Hexagonal Nb3Co3Ge2Si from first principles

Nb3Co3Ge2Si was derived from Ti3Co3Ge2Si (P-6; itself made from TiCoGe by substitution) by replacing Ti by Nb.

How was it computed?
Structure relaxed by PBEsol in the program GPAW. Relaxed separately: the machine-learned potential MACE-MPA-0.

Computing times, on virtual CPUs of a shared server
Method | k-points | One run
PBEsol (GPAW) | 6×6×9 | 4.8 min on 8 CPUs
MACE-MPA-0 | n/a | under 1 s on 1 CPU
One run is the wall time to compute the 9-atom cell from scratch, at fixed geometry with those k-points, plus any analysis of its bands, orbitals and charges, which differs between methods.

The density of states is a broadened average over interpolated bands, and can be 20% or more from the value at the Fermi level itself. In a related crystal, the spin moment per atom still moved on a denser k-mesh. The spins were started parallel, and another order may lie lower.

Where are the atoms?
The crystal is hexagonal (P-6). Its primitive cell in POSCAR format:
Nb3Co3Ge2Si
1.0
-3.1028 -5.3742 0
6.2056 0 0
0 0 3.671
Si Nb Co Ge
1 3 3 2
Direct
0.6667 0.3333 0
0.5826 0.0052 0.5
0.4226 0.4174 0.5
0.9948 0.5774 0.5
0.2535 0.008 0
0.7545 0.7465 0
0.992 0.2455 0
0.3333 0.6667 0
0 0 0.5

What does the calculation predict?
Property | Method and value
Formation energy (eV/atom) | PBEsol gives −0.546, MACE-MPA-0 gives −0.482
Spin moment per atom (μB) | PBEsol gives 0.06
Volume per atom (Å³) | PBEsol gives 13.60, MACE-MPA-0 gives 14.02
Bulk modulus (GPa) | MACE-MPA-0 gives 199
Density of states at E_F (states/eV per atom) | PBEsol gives 0.87

It has no band gap in PBEsol, and the states at the Fermi level are mainly Co d and Nb d.

What is known of its stability?
At 0 K, MACE-MPA-0 finds no imaginary vibration in a supercell of 72 atoms.